Relaxed structures: Ta3Au

In Ta3Au, one Ta atom in 24 was replaced by Co, Y or Re. All runs used one cell of 32 atoms, in which the atoms and the lattice relaxed.

Co substituting for Ta in Ta3Au (Pm-3n), 1 in 24, relaxed in r2SCAN:
{"group": "I-4m2", "cell": {"a": 10.388, "c": 10.348}, "sites": [["Au", "8i", 0, 0.2533, 0.3762], ["Au", "8i", 0, 0.2536, 0.8775], ["Co", "2a", 0, 0, 0], ["Ta", "2b", 0, 0, 0.5], ["Ta", "2c", 0, 0.5, 0.25], ["Ta", "2d", 0, 0.5, 0.75], ["Ta", "4e", 0, 0, 0.2377], ["Ta", "4f", 0, 0.5, 0.0011], ["Ta", "16j", 0.1252, 0.2458, 0.1241], ["Ta", "16j", 0.1252, 0.2454, 0.6254]]}

Co substituting for Ta in Ta3Au (Pm-3n), 1 in 24, relaxed in PBEsol:
{"group": "I-4m2", "cell": {"a": 10.327, "c": 10.285}, "sites": [["Au", "8i", 0, 0.2528, 0.8771], ["Au", "8i", 0, 0.2529, 0.3753], ["Co", "2a", 0, 0, 0], ["Ta", "2b", 0, 0, 0.5], ["Ta", "2c", 0, 0.5, 0.25], ["Ta", "2d", 0, 0.5, 0.75], ["Ta", "4e", 0, 0, 0.2393], ["Ta", "4f", 0, 0.5, 0.001], ["Ta", "16j", 0.1251, 0.246, 0.1238], ["Ta", "16j", 0.1253, 0.246, 0.625]]}

Co substituting for Ta in Ta3Au (Pm-3n), 1 in 24, relaxed in HSE06:
{"group": "I-4m2", "cell": {"a": 10.395, "c": 10.352}, "sites": [["Au", "8i", 0, 0.2527, 0.3768], ["Au", "8i", 0, 0.2544, 0.8773], ["Co", "2a", 0, 0, 0], ["Ta", "2b", 0, 0, 0.5], ["Ta", "2c", 0, 0.5, 0.25], ["Ta", "2d", 0, 0.5, 0.75], ["Ta", "4e", 0, 0, 0.2329], ["Ta", "4f", 0, 0.5, 0.0013], ["Ta", "16j", 0.1247, 0.2448, 0.626], ["Ta", "16j", 0.1258, 0.2465, 0.124]]}

Y substituting for Ta in Ta3Au (Pm-3n), 1 in 24, relaxed in r2SCAN:
{"group": "I-4m2", "cell": {"a": 10.464, "c": 10.476}, "sites": [["Au", "8i", 0, 0.2489, 0.3785], ["Au", "8i", 0, 0.2517, 0.8763], ["Ta", "2b", 0, 0, 0.5], ["Ta", "2c", 0, 0.5, 0.25], ["Ta", "2d", 0, 0.5, 0.75], ["Ta", "4e", 0, 0, 0.2596], ["Ta", "4f", 0, 0.5, 0.5011], ["Ta", "16j", 0.1239, 0.2505, 0.6272], ["Ta", "16j", 0.1264, 0.2555, 0.1296], ["Y", "2a", 0, 0, 0]]}

Y substituting for Ta in Ta3Au (Pm-3n), 1 in 24, relaxed in PBEsol:
{"group": "I-4m2", "cell": {"a": 10.399, "c": 10.404}, "sites": [["Au", "8i", 0, 0.2486, 0.378], ["Au", "8i", 0, 0.2515, 0.8759], ["Ta", "2b", 0, 0, 0.5], ["Ta", "2c", 0, 0.5, 0.25], ["Ta", "2d", 0, 0.5, 0.75], ["Ta", "4e", 0, 0, 0.2582], ["Ta", "4f", 0, 0.5, 0.501], ["Ta", "16j", 0.1241, 0.2505, 0.6267], ["Ta", "16j", 0.1262, 0.2553, 0.1294], ["Y", "2a", 0, 0, 0]]}

Y substituting for Ta in Ta3Au (Pm-3n), 1 in 24, relaxed in HSE06:
{"group": "I-4m2", "cell": {"a": 10.469, "c": 10.486}, "sites": [["Au", "8i", 0, 0.2503, 0.3784], ["Au", "8i", 0, 0.2525, 0.8768], ["Ta", "2b", 0, 0, 0.5], ["Ta", "2c", 0, 0.5, 0.25], ["Ta", "2d", 0, 0.5, 0.75], ["Ta", "4e", 0, 0, 0.2605], ["Ta", "4f", 0, 0.5, 0.5005], ["Ta", "16j", 0.1232, 0.2498, 0.6281], ["Ta", "16j", 0.127, 0.2548, 0.1293], ["Y", "2a", 0, 0, 0]]}

Re substituting for Ta in Ta3Au (Pm-3n), 1 in 24, relaxed in r2SCAN:
{"group": "I-4m2", "cell": {"a": 10.403, "c": 10.39}, "sites": [["Au", "8i", 0, 0.2538, 0.3747], ["Au", "8i", 0, 0.2567, 0.8737], ["Re", "2a", 0, 0, 0], ["Ta", "2b", 0, 0, 0.5], ["Ta", "2c", 0, 0.5, 0.25], ["Ta", "2d", 0, 0.5, 0.75], ["Ta", "4e", 0, 0, 0.2409], ["Ta", "4f", 0, 0.5, 0.0011], ["Ta", "16j", 0.1245, 0.2447, 0.1237], ["Ta", "16j", 0.1258, 0.2451, 0.6235]]}

Re substituting for Ta in Ta3Au (Pm-3n), 1 in 24, relaxed in PBEsol:
{"group": "I-4m2", "cell": {"a": 10.34, "c": 10.325}, "sites": [["Au", "8i", 0, 0.2528, 0.3748], ["Au", "8i", 0, 0.2553, 0.8742], ["Re", "2a", 0, 0, 0], ["Ta", "2b", 0, 0, 0.5], ["Ta", "2c", 0, 0.5, 0.25], ["Ta", "2d", 0, 0.5, 0.75], ["Ta", "4e", 0, 0, 0.2424], ["Ta", "4f", 0, 0.5, 0.0011], ["Ta", "16j", 0.1245, 0.2454, 0.1239], ["Ta", "16j", 0.1256, 0.2461, 0.6238]]}

Re substituting for Ta in Ta3Au (Pm-3n), 1 in 24, relaxed in r2SCAN+rVV10:
{"group": "I-4m2", "cell": {"a": 10.368, "c": 10.353}, "sites": [["Au", "8i", 0, 0.2533, 0.3749], ["Au", "8i", 0, 0.2563, 0.8739], ["Re", "2a", 0, 0, 0], ["Ta", "2b", 0, 0, 0.5], ["Ta", "2c", 0, 0.5, 0.25], ["Ta", "2d", 0, 0.5, 0.75], ["Ta", "4e", 0, 0, 0.2413], ["Ta", "4f", 0, 0.5, 0.0011], ["Ta", "16j", 0.1246, 0.245, 0.1239], ["Ta", "16j", 0.1257, 0.2454, 0.6237]]}

Re substituting for Ta in Ta3Au (Pm-3n), 1 in 24, relaxed in HSE06:
{"group": "I-4m2", "cell": {"a": 10.411, "c": 10.39}, "sites": [["Au", "8i", 0, 0.2538, 0.3758], ["Au", "8i", 0, 0.2576, 0.8739], ["Re", "2a", 0, 0, 0], ["Ta", "2b", 0, 0, 0.5], ["Ta", "2c", 0, 0.5, 0.25], ["Ta", "2d", 0, 0.5, 0.75], ["Ta", "4e", 0, 0, 0.2393], ["Ta", "4f", 0, 0.5, 0.0012], ["Ta", "16j", 0.1243, 0.244, 0.1243], ["Ta", "16j", 0.1265, 0.2442, 0.6237]]}
